Relaxed structures: AgGaTe2

In AgGaTe2, one Ag atom in 8 was replaced by Sc, Y or Rh. All runs used one cell of 32 atoms, in which the atoms and the lattice relaxed.

AgGaTe2 (I-42d), relaxed in vdW-DF3-opt1 (Quantum ESPRESSO):
{"group": "I-42d", "cell": {"a": 6.314, "c": 12.119}, "sites": [["Ag", "4a", 0, 0, 0], ["Ga", "4b", 0, 0, 0.5], ["Te", "8d", 0.2347, 0.75, 0.625]]}

Sc substituting for Ag in AgGaTe2 (I-42d), 1 in 8, relaxed in r2SCAN (VASP):
{"group": "I-4", "cell": {"a": 9.021, "c": 24.644}, "sites": [["Ag", "2a", 0, 0, 0], ["Ag", "2b", 0, 0, 0.5], ["Ag", "2c", 0, 0.5, 0.25], ["Ag", "8g", 0.2397, 0.7542, 0.1255], ["Ga", "4e", 0, 0, 0.2509], ["Ga", "4f", 0, 0.5, 0.001], ["Ga", "8g", 0.2455, 0.2482, 0.1214], ["Sc", "2d", 0, 0.5, 0.75], ["Te", "8g", 0.0046, 0.742, 0.4374], ["Te", "8g", 0.0068, 0.7414, 0.9393], ["Te", "8g", 0.0095, 0.2473, 0.6837], ["Te", "8g", 0.0161, 0.2423, 0.1877]]}

Sc substituting for Ag in AgGaTe2 (I-42d), 1 in 8, relaxed in PBEsol (VASP):
{"group": "I-4", "cell": {"a": 8.904, "c": 24.564}, "sites": [["Ag", "2a", 0, 0, 0], ["Ag", "2b", 0, 0, 0.5], ["Ag", "2c", 0, 0.5, 0.25], ["Ag", "8g", 0.2409, 0.7548, 0.1261], ["Ga", "4e", 0, 0, 0.2511], ["Ga", "4f", 0, 0.5, 0.001], ["Ga", "8g", 0.2445, 0.249, 0.1211], ["Sc", "2d", 0, 0.5, 0.75], ["Te", "8g", 0.0005, 0.7445, 0.4374], ["Te", "8g", 0.0038, 0.744, 0.9391], ["Te", "8g", 0.008, 0.2476, 0.6836], ["Te", "8g", 0.0133, 0.2445, 0.188]]}

Y substituting for Ag in AgGaTe2 (I-42d), 1 in 8, relaxed in r2SCAN (VASP):
{"group": "I-4", "cell": {"a": 9.053, "c": 24.8}, "sites": [["Ag", "2a", 0, 0, 0], ["Ag", "2b", 0, 0, 0.5], ["Ag", "2c", 0, 0.5, 0.25], ["Ag", "8g", 0.236, 0.754, 0.1246], ["Ga", "4e", 0, 0, 0.2503], ["Ga", "4f", 0, 0.5, 0.5003], ["Ga", "8g", 0.242, 0.2514, 0.1198], ["Te", "8g", 0.0031, 0.7406, 0.439], ["Te", "8g", 0.0078, 0.7425, 0.9392], ["Te", "8g", 0.0103, 0.238, 0.6799], ["Te", "8g", 0.0171, 0.2443, 0.1873], ["Y", "2d", 0, 0.5, 0.75]]}

Y substituting for Ag in AgGaTe2 (I-42d), 1 in 8, relaxed in PBEsol (VASP):
{"group": "I-4", "cell": {"a": 8.949, "c": 24.638}, "sites": [["Ag", "2a", 0, 0, 0], ["Ag", "2b", 0, 0, 0.5], ["Ag", "2c", 0, 0.5, 0.25], ["Ag", "8g", 0.2412, 0.7547, 0.1255], ["Ga", "4e", 0, 0, 0.2491], ["Ga", "4f", 0, 0.5, 0.5002], ["Ga", "8g", 0.2399, 0.252, 0.1195], ["Te", "8g", 0.0017, 0.257, 0.4388], ["Te", "8g", 0.0038, 0.7446, 0.9389], ["Te", "8g", 0.0101, 0.2351, 0.6808], ["Te", "8g", 0.0109, 0.2462, 0.1876], ["Y", "2d", 0, 0.5, 0.75]]}

Y substituting for Ag in AgGaTe2 (I-42d), 1 in 8, relaxed in vdW-DF3-opt1 (Quantum ESPRESSO):
{"group": "I-4", "cell": {"a": 8.985, "c": 24.753}, "sites": [["Ag", "2a", 0, 0, 0], ["Ag", "2b", 0, 0, 0.5], ["Ag", "2c", 0, 0.5, 0.25], ["Ag", "8g", 0.2404, 0.7541, 0.1257], ["Ga", "4e", 0, 0, 0.2496], ["Ga", "4f", 0, 0.5, 0.5], ["Ga", "8g", 0.2397, 0.2512, 0.1192], ["Te", "8g", 0.0002, 0.2573, 0.4388], ["Te", "8g", 0.0041, 0.7438, 0.9391], ["Te", "8g", 0.0116, 0.2372, 0.6805], ["Te", "8g", 0.0131, 0.2461, 0.1873], ["Y", "2d", 0, 0.5, 0.75]]}

Rh substituting for Ag in AgGaTe2 (I-42d), 1 in 8, spin-polarized, relaxed in r2SCAN (VASP):
{"group": "I-4", "cell": {"a": 8.946, "c": 24.228}, "sites": [["Ag", "2a", 0, 0, 0], ["Ag", "2b", 0, 0, 0.5], ["Ag", "2c", 0, 0.5, 0.25], ["Ag", "8g", 0.2466, 0.7488, 0.626], ["Ga", "4e", 0, 0, 0.2497], ["Ga", "4f", 0, 0.5, 0.0019], ["Ga", "8g", 0.2448, 0.2532, 0.6262], ["Rh", "2d", 0, 0.5, 0.75], ["Te", "8g", 0.0061, 0.2545, 0.6924], ["Te", "8g", 0.0083, 0.7395, 0.9381], ["Te", "8g", 0.0095, 0.7437, 0.4358], ["Te", "8g", 0.0103, 0.2407, 0.187]]}

Rh substituting for Ag in AgGaTe2 (I-42d), 1 in 8, spin-polarized, relaxed in PBEsol (VASP):
{"group": "I-4", "cell": {"a": 8.824, "c": 24.261}, "sites": [["Ag", "2a", 0, 0, 0], ["Ag", "2b", 0, 0, 0.5], ["Ag", "2c", 0, 0.5, 0.25], ["Ag", "8g", 0.2484, 0.7489, 0.6257], ["Ga", "4e", 0, 0, 0.2502], ["Ga", "4f", 0, 0.5, 0.0019], ["Ga", "8g", 0.2437, 0.2534, 0.6265], ["Rh", "2d", 0, 0.5, 0.75], ["Te", "8g", 0.0015, 0.258, 0.6922], ["Te", "8g", 0.0059, 0.7421, 0.938], ["Te", "8g", 0.0072, 0.7464, 0.4359], ["Te", "8g", 0.0084, 0.2431, 0.1872]]}
